Crystal record: Zn3Se2Te (Cc)

The starting structure is a calculated one from the Alexandria database (agm005602503).

How was it computed?
Our DFT code relaxed the cell in HSE06, with our DFT code's soft PAW datasets, plane waves to 420 eV, Gaussian smearing of 0.02 eV. A copy was also relaxed with r2SCAN (our DFT code) and the machine-learned potential PET-OMAD-S.

Computing times, on virtual CPUs of a shared AMD EPYC server
Method | k-points | One run
HSE06 (our DFT code) | 4×4×4 | 2.5 min on 4 CPUs
HSE06 (VASP) | 2×2×2 | not given
r2SCAN (our DFT code) | 4×4×4 | 2.2 min on 1 CPU
r2SCAN+D4 (our DFT code) | 4×4×4 | 68 s on 1 CPU
HSE12 (our DFT code) | 2×2×2 | 86 s on 1 CPU
PET-OMAD-S | n/a | under 1 s on 1 CPU
One run is the wall time to compute the 12-atom cell from scratch, at fixed geometry with those k-points, plus any analysis of its bands, orbitals and charges, which differs between methods. Semilocal runs correct the energies, forces and stresses of HSE06 (VASP) and HSE12 (our DFT code) for a coarse k-mesh, and a single run's time leaves them out.

Spin-orbit coupling is left out of the properties listed below, though the crystal holds Te.

Where are the atoms?
The crystal is monoclinic (Cc). Its primitive cell in POSCAR format:
Zn3Se2Te
1.0
3.5808 -6.2045 -0.0005
3.5808 6.2045 -0.0005
-2.3782 0 6.7524
Zn Se Te
6 4 2
Direct
0.9168 0.0819 0.9999
0.0819 0.9168 0.4999
0.7794 0.2618 0.5012
0.2618 0.7794 0.0012
0.619 0.4327 0.0191
0.4327 0.619 0.5191
0.1356 0.6431 0.632
0.6431 0.1356 0.132
0.9734 0.8077 0.1315
0.8077 0.9734 0.6315
0.3051 0.4755 0.1309
0.4755 0.3051 0.6309

What does the calculation predict?
Band gap (eV): HSE06 gives 2.13, r2SCAN gives 1.71
Formation energy (eV/atom): HSE06 gives −0.774, r2SCAN gives −0.738, PET-OMAD-S gives −0.570
Volume per atom (Å³): HSE06 gives 25.00, r2SCAN gives 24.57, PET-OMAD-S gives 24.14
Bulk modulus (GPa): PET-OMAD-S gives 57

In HSE06 the gap is direct; the valence edge is mainly Te p and Se p; the conduction edge is mainly Zn s and Se s. Local-orbital LDA in the program CP2K disagrees on the band gap, giving 0.89 eV. PBEsol in our DFT code disagrees on the band gap, giving 1.12 eV.

What is known of its stability?
At 0 K, PBEsol in our DFT code finds no imaginary vibration at the zone centre.